Relaxed structures: B6As5Sb

In B6As5Sb, every B atom was replaced by Al or Ga. Each began in the structure of B6As5Sb, and the atoms and the lattice relaxed within its symmetry.

B6As5Sb (Pm), relaxed in r2SCAN (VASP):
{"group": "Pm", "cell": {"a": 5.968, "b": 3.441, "c": 8.431, "beta": 90.03}, "sites": [["As", "1a", 0.0037, 0, 0.9945], ["As", "1a", 0.3321, 0, 0.3311], ["As", "1a", 0.6642, 0, 0.674], ["As", "1b", 0.1686, 0.5, 0.6675], ["As", "1b", 0.4965, 0.5, 0.0006], ["B", "1a", 0.0167, 0, 0.2388], ["B", "1a", 0.3325, 0, 0.5823], ["B", "1a", 0.6643, 0, 0.921], ["B", "1b", 0.1693, 0.5, 0.9127], ["B", "1b", 0.4847, 0.5, 0.2458], ["B", "1b", 0.8333, 0.5, 0.5986], ["Sb", "1b", 0.8342, 0.5, 0.3329]]}

B6As5Sb (Pm), relaxed in LDA (VASP):
{"group": "Pm", "cell": {"a": 5.917, "b": 3.412, "c": 8.361, "beta": 90.03}, "sites": [["As", "1a", 0.0037, 0, 0.9941], ["As", "1a", 0.3323, 0, 0.3314], ["As", "1a", 0.6639, 0, 0.6741], ["As", "1b", 0.1688, 0.5, 0.6673], ["As", "1b", 0.4965, 0.5, 0.0006], ["B", "1a", 0.017, 0, 0.2385], ["B", "1a", 0.3327, 0, 0.5822], ["B", "1a", 0.6644, 0, 0.9212], ["B", "1b", 0.1693, 0.5, 0.9126], ["B", "1b", 0.4843, 0.5, 0.2459], ["B", "1b", 0.8331, 0.5, 0.599], ["Sb", "1b", 0.834, 0.5, 0.3332]]}

Al6As5Sb (Pm), relaxed in PBEsol (GPAW):
{"group": "Pm", "cell": {"a": 7.057, "b": 4.075, "c": 9.98, "beta": 90.03}, "sites": [["Al", "1a", 0.0151, 0, 0.7606], ["Al", "1a", 0.3331, 0, 0.4172], ["Al", "1a", 0.6641, 0, 0.079], ["Al", "1b", 0.1689, 0.5, 0.0875], ["Al", "1b", 0.486, 0.5, 0.7539], ["Al", "1b", 0.8331, 0.5, 0.402], ["As", "1a", 0.0026, 0, 0.0077], ["As", "1a", 0.3345, 0, 0.6662], ["As", "1a", 0.6627, 0, 0.3264], ["As", "1b", 0.1702, 0.5, 0.3341], ["As", "1b", 0.4968, 0.5, 0.0002], ["Sb", "1b", 0.8329, 0.5, 0.6652]]}

Al6As5Sb (Pm), relaxed in LDA (VASP):
{"group": "Pm", "cell": {"a": 7.012, "b": 4.05, "c": 9.918, "beta": 90.03}, "sites": [["Al", "1a", 0.0157, 0, 0.7611], ["Al", "1a", 0.3332, 0, 0.4173], ["Al", "1a", 0.664, 0, 0.0788], ["Al", "1b", 0.169, 0.5, 0.0878], ["Al", "1b", 0.4854, 0.5, 0.754], ["Al", "1b", 0.8331, 0.5, 0.4014], ["As", "1a", 0.0027, 0, 0.008], ["As", "1a", 0.3345, 0, 0.6662], ["As", "1a", 0.6626, 0, 0.3261], ["As", "1b", 0.1704, 0.5, 0.3341], ["As", "1b", 0.4966, 0.5, 0.0001], ["Sb", "1b", 0.8328, 0.5, 0.665]]}

Ga6As5Sb (Pm), relaxed in r2SCAN (VASP):
{"group": "Pm", "cell": {"a": 7.041, "b": 4.066, "c": 9.956, "beta": 90.04}, "sites": [["As", "1a", 0.0027, 0, 0.0064], ["As", "1a", 0.3336, 0, 0.6673], ["As", "1a", 0.6633, 0, 0.3267], ["As", "1b", 0.1695, 0.5, 0.3334], ["As", "1b", 0.4968, 0.5, 0.9998], ["Ga", "1a", 0.0141, 0, 0.76], ["Ga", "1a", 0.3327, 0, 0.4176], ["Ga", "1a", 0.6643, 0, 0.0793], ["Ga", "1b", 0.1688, 0.5, 0.087], ["Ga", "1b", 0.4873, 0.5, 0.7536], ["Ga", "1b", 0.8333, 0.5, 0.4031], ["Sb", "1b", 0.8336, 0.5, 0.6659]]}

Ga6As5Sb (Pm), relaxed in PBEsol (GPAW):
{"group": "Pm", "cell": {"a": 7.061, "b": 4.075, "c": 9.982, "beta": 90.02}, "sites": [["As", "1a", 0.0024, 0, 0.0064], ["As", "1a", 0.3337, 0, 0.6669], ["As", "1a", 0.6632, 0, 0.327], ["As", "1b", 0.1694, 0.5, 0.3337], ["As", "1b", 0.4969, 0.5, 0.9999], ["Ga", "1a", 0.0135, 0, 0.7596], ["Ga", "1a", 0.333, 0, 0.4175], ["Ga", "1a", 0.6644, 0, 0.0793], ["Ga", "1b", 0.1688, 0.5, 0.087], ["Ga", "1b", 0.4881, 0.5, 0.7534], ["Ga", "1b", 0.8331, 0.5, 0.4036], ["Sb", "1b", 0.8333, 0.5, 0.6656]]}
